Relaxed structures: NbWS2Se2

In NbWS2Se2, one S atom in 8 was replaced by Cl or Br. All runs used one cell of 24 atoms, in which the atoms and the lattice relaxed.

Cl substituting for S in NbWS2Se2 (P-6m2), 1 in 8, relaxed in PBE+D3(BJ) (GPAW):
{"group": "P3m1", "cell": {"a": 6.549, "c": 12.299}, "sites": [["Cl", "1a", 0, 0, 0.13], ["Nb", "1a", 0, 0, 0.5001], ["Nb", "3d", 0.0011, 0.5005, 0.5002], ["S", "1a", 0, 0, 0.8781], ["S", "3d", 0.001, 0.5005, 0.1245], ["S", "3d", 0.5016, 0.0031, 0.8735], ["Se", "1b", "1/3", "2/3", 0.3587], ["Se", "1b", "1/3", "2/3", 0.6416], ["Se", "3d", 0.3334, 0.1667, 0.6408], ["Se", "3d", 0.3338, 0.1669, 0.3594], ["W", "1b", "1/3", "2/3", 0.9985], ["W", "3d", 0.3391, 0.1695, 0.9995]]}

Br substituting for S in NbWS2Se2 (P-6m2), 1 in 8, relaxed in PBE+D3(BJ) (GPAW):
{"group": "P3m1", "cell": {"a": 6.564, "c": 12.349}, "sites": [["Br", "1a", 0, 0, 0.1411], ["Nb", "1a", 0, 0, 0.5007], ["Nb", "3d", 0.0029, 0.5014, 0.5008], ["S", "1a", 0, 0, 0.8782], ["S", "3d", 0.0007, 0.5004, 0.122], ["S", "3d", 0.5011, 0.0023, 0.8721], ["Se", "1b", "1/3", "2/3", 0.3592], ["Se", "1b", "1/3", "2/3", 0.6419], ["Se", "3d", 0.3335, 0.1667, 0.6403], ["Se", "3d", 0.3345, 0.1673, 0.3612], ["W", "1b", "1/3", "2/3", 0.9969], ["W", "3d", 0.3406, 0.1703, 0.9977]]}
